Relaxed structures: YAlO3

The crystal structure of YAlO3 was changed from R-3c to Imma, I4/mcm or Pm-3m. The composition was held, and the atoms and the lattice relaxed within each structure's symmetry.

YAlO3 (R-3c), relaxed in PBEsol+D3(BJ)-ATM (our DFT code):
{"group": "R-3c", "cell": {"a": 5.231, "c": 12.519}, "sites": [["Al", "6b", 0, 0, 0], ["O", "18e", 0, 0.4251, 0.25], ["Y", "6a", 0, 0, 0.25]]}

YAlO3 (Imma), relaxed in PBEsol+D3(BJ)-ATM (our DFT code):
{"group": "Imma", "cell": {"a": 5.164, "b": 7.358, "c": 5.217}, "sites": [["Al", "4b", 0, 0, 0.5], ["O", "4e", 0, 0.25, 0.5896], ["O", "8g", 0.25, 0.0494, 0.25], ["Y", "4e", 0, 0.25, 0.0133]]}

YAlO3 (I4/mcm), unstable to distortion according to a learned potential, relaxed in PBEsol (VASP):
{"group": "I4/mcm", "cell": {"a": 5.188, "c": 7.421}, "sites": [["Al", "4c", 0, 0, 0], ["O", "4a", 0, 0, 0.25], ["O", "8h", 0.1897, 0.3103, 0], ["Y", "4b", 0, 0.5, 0.25]]}

YAlO3 (I4/mcm), unstable to distortion according to a learned potential, relaxed in PBEsol+D3(BJ)-ATM (our DFT code):
{"group": "I4/mcm", "cell": {"a": 5.157, "c": 7.392}, "sites": [["Al", "4c", 0, 0, 0], ["O", "4a", 0, 0, 0.25], ["O", "8h", 0.1901, 0.3099, 0], ["Y", "4b", 0, 0.5, 0.25]]}

YAlO3 (I4/mcm), unstable to distortion according to a learned potential, relaxed in r2SCAN (our DFT code):
{"group": "I4/mcm", "cell": {"a": 5.199, "c": 7.428}, "sites": [["Al", "4c", 0, 0, 0], ["O", "4a", 0, 0, 0.25], ["O", "8h", 0.1917, 0.3083, 0], ["Y", "4b", 0, 0.5, 0.25]]}

YAlO3 (Pm-3m), unstable to distortion according to a learned potential, relaxed in PBEsol+D3(BJ)-ATM (our DFT code):
{"group": "Pm-3m", "cell": {"a": 3.657}, "sites": [["Al", "1a", 0, 0, 0], ["O", "3d", 0, 0, 0.5], ["Y", "1b", 0.5, 0.5, 0.5]]}
